Relaxed structures: HfZr3SSe7

One point defect at a time was put into HfZr3SSe7: Hf-on-Zr antisite (site 1 of 3); Se interstitial. The perfect cell has 36 atoms. Its lattice was held, and the atoms relaxed.

A neutral Hf-on-Zr antisite (site 1 of 3) in HfZr3SSe7 (P3m1), 36-atom cell, relaxed in PBE+D3(BJ):
{"group": "P31m", "cell": {"a": 6.446, "c": 24.037}, "sites": [["Hf", "1a", 0, 0, 0.2487], ["Hf", "1a", 0, 0, 0.9953], ["Hf", "2b", "1/3", "2/3", 0.2487], ["S", "3c", 0, 0.6702, 0.9373], ["Se", "3c", 0, 0.3323, 0.0624], ["Se", "3c", 0, 0.3333, 0.3146], ["Se", "3c", 0, 0.3333, 0.819], ["Se", "3c", 0, 0.3333, 0.5676], ["Se", "3c", 0, 0.6666, 0.1827], ["Se", "3c", 0, 0.6667, 0.6856], ["Se", "3c", 0, "2/3", 0.4341], ["Zr", "1a", 0, 0, 0.5008], ["Zr", "1a", 0, 0, 0.7523], ["Zr", "2b", "1/3", "2/3", 0.5008], ["Zr", "2b", "1/3", "2/3", 0.7523], ["Zr", "2b", "1/3", "2/3", 0.9946]]}

A neutral Se interstitial in HfZr3SSe7 (P3m1), 36-atom cell, relaxed in PBE+D3(BJ):
37
Lattice="5.5825 3.2231 0 0 -6.4461 0 0 0 -24.0373" pbc="T T T"
Zr 5.179 2.964 -23.924
S 5.448 -1.239 -22.808
S 1.681 -1.138 -22.838
S 3.101 -3.39 -22.333
Se 4.146 1.091 -22.232
Se 0.259 -2.091 -19.5
Se 3.967 -2.079 -19.51
Se 2.08 1.124 -19.525
Zr 2.102 -3.172 -17.922
Zr 0.234 0.056 -17.91
Zr 3.956 0.056 -17.921
Se 0.235 -4.239 -16.324
Se 2.098 -1.019 -16.324
Se 3.953 2.201 -16.322
Se 0.089 -2.165 -13.616
Se 3.81 -2.165 -13.616
Se 1.949 1.058 -13.616
Zr 1.946 -3.241 -12.021
Zr 0.085 -0.018 -12.021
Zr 3.807 -0.018 -12.021
Se 0.082 -4.317 -10.426
Se 1.942 -1.094 -10.426
Se 3.803 2.129 -10.426
Se 3.655 -2.245 -7.689
Se 1.797 0.98 -7.688
Se 5.515 0.979 -7.689
Hf 1.787 -3.32 -6.113
Hf 3.65 -0.102 -6.112
Hf 5.512 3.126 -6.116
Se 1.786 -1.172 -4.535
Se 5.51 -1.173 -4.535
Se 3.648 2.049 -4.54
Se 3.555 -2.447 -1.806
Se 5.309 1.02 -1.78
Se 1.579 0.898 -1.725
Zr 3.436 -0.304 -0.373
Zr 1.514 -3.372 -0.284
